Relaxed structures: PdAgZn2

In PdAgZn2, one Pd atom in 8 was replaced by Fe, Cu or Au. All runs used one cell of 32 atoms, in which the atoms and the lattice relaxed.

PdAgZn2 (P4/mmm), relaxed in PBEsol:
{"group": "P4/mmm", "cell": {"a": 2.946, "c": 6.661}, "sites": [["Ag", "1b", 0, 0, 0.5], ["Pd", "1a", 0, 0, 0], ["Zn", "2h", 0.5, 0.5, 0.2359]]}

Fe substituting for Pd in PdAgZn2 (P4/mmm), 1 in 8, spin-polarized, relaxed in PBEsol:
{"group": "I4/mmm", "cell": {"a": 8.045, "c": 14.233}, "sites": [["Ag", "4d", 0, 0.5, 0.25], ["Ag", "4e", 0, 0, 0.2526], ["Ag", "8f", 0.25, 0.25, 0.25], ["Fe", "2a", 0, 0, 0], ["Pd", "2b", 0, 0, 0.5], ["Pd", "4c", 0, 0.5, 0], ["Pd", "8h", 0.2459, 0.2459, 0], ["Zn", "16n", 0, 0.2445, 0.1179], ["Zn", "16n", 0, 0.2509, 0.3835]]}

Cu substituting for Pd in PdAgZn2 (P4/mmm), 1 in 8, relaxed in PBEsol:
{"group": "I4/mmm", "cell": {"a": 8.072, "c": 14.156}, "sites": [["Ag", "4d", 0, 0.5, 0.25], ["Ag", "4e", 0, 0, 0.253], ["Ag", "8f", 0.25, 0.25, 0.25], ["Cu", "2a", 0, 0, 0], ["Pd", "2b", 0, 0, 0.5], ["Pd", "4c", 0, 0.5, 0], ["Pd", "8h", 0.2446, 0.2446, 0], ["Zn", "16n", 0, 0.2467, 0.1187], ["Zn", "16n", 0, 0.2507, 0.3837]]}

Au substituting for Pd in PdAgZn2 (P4/mmm), 1 in 8, relaxed in PBEsol:
{"group": "I4/mmm", "cell": {"a": 8.163, "c": 14.008}, "sites": [["Ag", "4d", 0, 0.5, 0.25], ["Ag", "4e", 0, 0, 0.2515], ["Ag", "8f", 0.25, 0.25, 0.25], ["Au", "2a", 0, 0, 0], ["Pd", "2b", 0, 0, 0.5], ["Pd", "4c", 0, 0.5, 0], ["Pd", "8h", 0.2484, 0.2484, 0], ["Zn", "16n", 0, 0.2497, 0.383], ["Zn", "16n", 0, 0.2543, 0.1203]]}
